Relaxed structures: Pb2TiSnO6

In Pb2TiSnO6, a fraction x of the Sn atoms was replaced by Zr. Every composition used one cell of 20 atoms with 2 of these sites, and the atoms and the lattice relaxed.

Pb4Ti2ZrSnO12 (Fmm2), relaxed in PBEsol:
{"group": "Fmm2", "cell": {"a": 8.031, "b": 15.937, "c": 8.323}, "sites": [["O", "4a", 0, 0, 0.3788], ["O", "4a", 0, 0, 0.8818], ["O", "8b", 0.25, 0.25, 0.1484], ["O", "8c", 0, 0.1302, 0.1533], ["O", "8c", 0, 0.1311, 0.6496], ["O", "8c", 0, 0.2487, 0.8966], ["O", "8d", 0.2486, 0, 0.1483], ["Pb", "16e", 0.2468, 0.1295, 0.8374], ["Sn", "4a", 0, 0, 0.1226], ["Ti", "8c", 0, 0.249, 0.109], ["Zr", "4a", 0, 0, 0.6171]]}

Pb4Ti2ZrSnO12 (Fmm2), relaxed in r2SCAN:
{"group": "Fmm2", "cell": {"a": 8.052, "b": 15.981, "c": 8.382}, "sites": [["O", "4a", 0, 0, 0.3783], ["O", "4a", 0, 0, 0.883], ["O", "8b", 0.25, 0.25, 0.15], ["O", "8c", 0, 0.1298, 0.1528], ["O", "8c", 0, 0.1311, 0.6507], ["O", "8c", 0, 0.2487, 0.8989], ["O", "8d", 0.248, 0, 0.1482], ["Pb", "16e", 0.2462, 0.1292, 0.8357], ["Sn", "4a", 0, 0, 0.1221], ["Ti", "8c", 0, 0.2487, 0.1088], ["Zr", "4a", 0, 0, 0.6154]]}

Pb2TiZrO6 (Pmm2), relaxed in HSE06:
{"group": "Pmm2", "cell": {"a": 4.005, "b": 7.924, "c": 4.365}, "sites": [["O", "1a", 0, 0, 0.5617], ["O", "1b", 0, 0.5, 0.5517], ["O", "1c", 0.5, 0, 0.0207], ["O", "1d", 0.5, 0.5, 0.0627], ["O", "2h", 0.5, 0.2618, 0.5579], ["Pb", "2g", 0, 0.2584, 0.902], ["Ti", "1d", 0.5, 0.5, 0.4577], ["Zr", "1c", 0.5, 0, 0.4659]]}
